Crystal record: Ga5Al2As4Bi3 (R3m)

Ga5Al2As4Bi3 was modelled from Ga5Al2As4Sb3 (R3m; itself made from GaAs by substitution) by replacing Sb by Bi.

How was it computed?
Structure relaxed by r2SCAN in the program VASP. Relaxed separately: PBEsol (VASP) and the machine-learned potential PET-OMAD-S.

Computing times, on virtual CPUs of a shared Intel Xeon server
Method | k-points | One run
r2SCAN (VASP) | 7×7×7 | 2.9 min on 12 CPUs
PBEsol (VASP) | 7×7×7 | 3.5 min on 6 CPUs
OFR2 (VASP) | 7×7×7 | 6.5 min on 4 CPUs
HSE06 (VASP) | 4×4×4 | 65 min on 16 CPUs
PET-OMAD-S | n/a | under 1 s on 1 CPU
One run is the wall time to compute the 14-atom cell from scratch, at fixed geometry with those k-points, plus any analysis of its bands, orbitals and charges, which differs between methods.

Where are the atoms?
The crystal is trigonal, R3m (No. 160, hexagonal axes), with a = 4.215 Å, c = 72.521 Å. Its sites are Al 3a (0, 0, 0.8594), 3a (0, 0, 0.2810); Ga 3a (0, 0, 0.0004), 3a (0, 0, 0.7192), 3a (0, 0, 0.4298), 3a (0, 0, 0.1406), 3a (0, 0, 0.5702); As 3a (0, 0, 0.7529), 3a (0, 0, 0.4638), 3a (0, 0, 0.8933), 3a (0, 0, 0.6044); Bi 3a (0, 0, 0.0378), 3a (0, 0, 0.1782), 3a (0, 0, 0.3190).

What does the calculation predict?
Property | r2SCAN | PBEsol | PET-OMAD-S
Formation energy (eV/atom) | −0.217 | −0.100 | −0.103
Volume per atom (Å³) | 26.57 | 26.44 | 26.38
Bulk modulus (GPa) | n/a | n/a | 50

It has no band gap in r2SCAN.

What is known of its stability?
At 0 K, PET-OMAD-S finds no imaginary vibration in a supercell of 56 atoms.